Cubic Ca3VO4 from first principles

This crystal was modelled from Mg3VO4 (Pm-3m) by replacing Mg by Ca.

Method
The DFT code relaxed the cell in PBEsol, with the DFT code's soft PAW datasets, plane waves to 420 eV, Gaussian smearing of 0.1 eV. That geometry also served for the hybrid HSE06. A copy was also relaxed with the machine-learned potential CHGNet 0.3.0.

Computing times, on virtual CPUs of a shared Intel Xeon (Granite Rapids) server
Method | k-points | One run
PBEsol | 5×5×5 | 48 s on 1 CPU
r2SCAN | 5×5×5 | 71 s on 1 CPU
HSE06 | 3×3×3 | 3.2 min on 2 CPUs
CHGNet 0.3.0 | n/a | under 1 s on 1 CPU
One run is the wall time to compute the 16-atom cell from scratch, at fixed geometry with those k-points, plus any analysis of its bands, orbitals and charges, which differs between methods.

The HSE06 k-mesh misses a band edge, which was reached by a step of 0.10 eV along the PBEsol bands. Bulk Ca3VO4 was computed with one antiparallel order, which can lower its symmetry. At its relaxed geometry under PBEsol, the parallel order ends about 170 meV per magnetic atom higher, and no other order was tried.

Properties
Property | Method and value
Band gap (eV) | PBEsol gives 1.26, HSE06 gives 4.07
Formation energy (eV/atom) | PBEsol gives −2.616
Volume per atom (Å³) | PBEsol gives 12.39, CHGNet 0.3.0 gives 13.37
Bulk modulus (GPa) | PBEsol gives 130, CHGNet 0.3.0 gives 121
Harmonic-mean hole mass (m_e) | PBEsol gives 3.33

In PBEsol the gap is direct.

Stability
At 0 K, PBEsol finds no imaginary vibration at the zone centre, though CHGNet 0.3.0 finds a vibration that is very soft or unstable.

Structure
The crystal is cubic (Pm-3m). Its 16-atom cell in POSCAR format:
Ca3VO4
1.0
4.6279 4.6279 0
0 -4.6279 4.6279
4.6279 -4.6279 0
O Ca V
8 6 2
Direct
0.25 0 0.25
0.75 0.5 0.75
0.25 0.5 0.75
0.25 0 0.75
0.75 0 0.75
0.25 0.5 0.25
0.75 0.5 0.25
0.75 0 0.25
0.5 0.5 0.5
0.5 0.5 0
0.5 0 0
0 0.5 0
0 0.5 0.5
0 0 0.5
0 0 0
0.5 0 0.5